Relaxed structures: GaP

The crystal structure of GaP was changed from zinc blende to WC type, wurtzite or R-3m. The composition was held, and the atoms and the lattice relaxed within each structure's symmetry.

GaP (P-6m2), unstable to distortion according to a learned potential, relaxed in PBE (VASP):
{"group": "P-6m2", "cell": {"a": 3.596, "c": 3.178}, "sites": [["Ga", "1a", 0, 0, 0], ["P", "1d", "1/3", "2/3", 0.5]]}
